Relaxed structures: NbMnCoGa

Films of NbMnCoGa with (110) faces were cut to different thicknesses. Each has the bulk's composition, and bare surfaces. The in-plane lattice was held at the bulk's, and all atoms relaxed.

The (110) surface of NbMnCoGa (F-43m), 4.2 Å film, spin-polarized, relaxed in PBEsol:
8
Lattice="5.873 0 0 0 4.1528 0 0 0 15.0764" pbc="T T F"
Ga 0.029 2.076 6.333
Nb 2.853 2.076 6.471
Mn 4.567 0 6.604
Co 1.36 0 6.698
Co 4.297 2.076 8.378
Mn 1.631 2.076 8.472
Nb 5.79 0 8.605
Ga 2.965 0 8.744

The (110) surface of NbMnCoGa (F-43m), 6.2 Å film, spin-polarized, relaxed in PBEsol:
12
Lattice="5.873 0 0 0 4.1528 0 0 0 17.1528" pbc="T T F"
Mn 4.448 0 6.403
Ga 0.031 2.076 6.39
Nb 2.846 2.076 6.499
Co 1.452 0 6.674
Ga 2.982 0 8.576
Nb 5.855 0 8.576
Mn 1.546 2.076 8.576
Co 4.364 2.076 8.576
Co 1.452 0 10.479
Nb 2.846 2.076 10.654
Mn 4.448 0 10.75
Ga 0.031 2.076 10.763

The (110) surface of NbMnCoGa (F-43m), 8.3 Å film, spin-polarized, relaxed in PBEsol:
16
Lattice="5.873 0 0 0 4.1528 0 0 0 19.2293" pbc="T T F"
Mn 4.408 0 6.398
Ga 0.019 2.076 6.402
Nb 2.828 2.076 6.472
Co 1.479 0 6.672
Mn 1.519 2.076 8.524
Co 4.388 2.076 8.545
Nb 0.01 0 8.586
Ga 2.969 0 8.606
Ga 0.032 2.076 10.623
Nb 2.946 2.076 10.643
Co 1.451 0 10.684
Mn 4.456 0 10.705
Co 4.415 2.076 12.557
Ga 2.955 0 12.827
Nb 5.764 0 12.758
Mn 1.471 2.076 12.831

The (110) surface of NbMnCoGa (F-43m), 10.4 Å film, spin-polarized, relaxed in PBEsol:
20
Lattice="5.873 0 0 0 4.1528 0 0 0 21.3057" pbc="T T F"
Mn 4.411 0 6.39
Ga 0.018 2.076 6.399
Nb 2.822 2.076 6.478
Co 1.474 0 6.67
Mn 1.512 2.076 8.535
Co 4.395 2.076 8.544
Nb 0.002 0 8.582
Ga 2.968 0 8.596
Co 1.461 0 10.653
Mn 4.419 0 10.653
Ga 0.007 2.076 10.653
Nb 2.958 2.076 10.653
Nb 0.002 0 12.724
Ga 2.968 0 12.709
Mn 1.512 2.076 12.771
Co 4.395 2.076 12.762
Co 1.474 0 14.636
Nb 2.822 2.076 14.827
Mn 4.411 0 14.916
Ga 0.018 2.076 14.906
